Relaxed structures: Sn4SO7

In Sn4SO7, every Sn atom was replaced by Ge, Nb or W. Each began in the structure of Sn4SO7, and the atoms and the lattice relaxed within its symmetry.

Sn4SO7 (R3), relaxed in SG4 (VASP):
{"group": "R3", "cell": {"a": 7.583, "c": 8.728}, "sites": [["O", "3a", 0, 0, 0.7052], ["O", "9b", 0.0306, 0.7699, 0.1056], ["O", "9b", 0.1111, 0.3746, 0.5538], ["S", "3a", 0, 0, 0.3757], ["Sn", "3a", 0, 0, 0.9861], ["Sn", "9b", 0.1687, 0.81, 0.3182]]}

Sn4SO7 (R3), relaxed in vdW-DF2 (SIESTA):
{"group": "R3", "cell": {"a": 7.957, "c": 9.189}, "sites": [["O", "3a", 0, 0, 0.6892], ["O", "9b", 0.0352, 0.768, 0.1083], ["O", "9b", 0.1129, 0.3827, 0.5532], ["S", "3a", 0, 0, 0.3676], ["Sn", "3a", 0, 0, 0.9934], ["Sn", "9b", 0.1732, 0.8158, 0.3218]]}

Ge4SO7 (R3), relaxed in r2SCAN (VASP):
{"group": "R3", "cell": {"a": 7.324, "c": 7.75}, "sites": [["Ge", "3a", 0, 0, 0.0009], ["Ge", "9b", 0.1804, 0.8192, 0.3366], ["O", "3a", 0, 0, 0.6496], ["O", "9b", 0.0158, 0.6135, 0.788], ["O", "9b", 0.1098, 0.4117, 0.5615], ["S", "3a", 0, 0, 0.2913]]}

Ge4SO7 (R3), relaxed in PBEsol (VASP):
{"group": "R3", "cell": {"a": 7.313, "c": 7.765}, "sites": [["Ge", "3a", 0, 0, 0.006], ["Ge", "9b", 0.1803, 0.8188, 0.3364], ["O", "3a", 0, 0, 0.6463], ["O", "9b", 0.0224, 0.6159, 0.786], ["O", "9b", 0.11, 0.4105, 0.5605], ["S", "3a", 0, 0, 0.2989]]}

Nb4SO7 (R3), unstable to distortion according to a learned potential, relaxed in PBEsol (VASP):
{"group": "R3", "cell": {"a": 7.32, "c": 8.642}, "sites": [["Nb", "3a", 0, 0, 0.9666], ["Nb", "9b", 0.1314, 0.7661, 0.3141], ["O", "3a", 0, 0, 0.7279], ["O", "9b", 0.0298, 0.7967, 0.1081], ["O", "9b", 0.1167, 0.3487, 0.554], ["S", "3a", 0, 0, 0.3766]]}

W4SO7 (R3), relaxed in PBEsol (VASP):
{"group": "R3", "cell": {"a": 7.588, "c": 7.737}, "sites": [["O", "3a", 0, 0, 0.6583], ["O", "9b", 0.025, 0.6396, 0.7767], ["O", "9b", 0.1128, 0.4246, 0.5717], ["S", "3a", 0, 0, 0.3236], ["W", "3a", 0, 0, 0.0248], ["W", "9b", 0.1583, 0.3547, 0.316]]}

W4SO7 (R3), relaxed in SG4 (VASP):
{"group": "R3", "cell": {"a": 7.578, "c": 7.72}, "sites": [["O", "3a", 0, 0, 0.6584], ["O", "9b", 0.0261, 0.7189, 0.1097], ["O", "9b", 0.1132, 0.4252, 0.5714], ["S", "3a", 0, 0, 0.3258], ["W", "3a", 0, 0, 0.0262], ["W", "9b", 0.1577, 0.3544, 0.3155]]}

W4SO7 (R3), relaxed in vdW-DF2 (SIESTA):
{"group": "R3", "cell": {"a": 8.111, "c": 8.108}, "sites": [["O", "3a", 0, 0, 0.6616], ["O", "9b", 0.0603, 0.6986, 0.1358], ["O", "9b", 0.0923, 0.4111, 0.5838], ["S", "3a", 0, 0, 0.2482], ["W", "3a", 0, 0, 0.932], ["W", "9b", 0.165, 0.3548, 0.3332]]}
